Relaxed structures: Co

Biaxial strain was applied to pure Co in the (0001) plane. Positive strain is tensile. The atoms and the rest of the lattice relaxed, so that the only stress is the imposed one.

Co (P63/mmc), -1.2% biaxial strain in the (0001) plane, spin-polarized, relaxed in PBEsol (VASP):
{"group": "P6_3/mmc", "cell": {"a": 2.425, "c": 3.987}, "sites": [["Co", "2c", "1/3", "2/3", 0.25]]}

Co (P63/mmc), +2.4% biaxial strain in the (0001) plane, other dimensions held, spin-polarized, relaxed in PBEsol (VASP):
{"group": "P6_3/mmc", "cell": {"a": 2.513, "c": 3.961}, "sites": [["Co", "2c", "1/3", "2/3", 0.25]]}
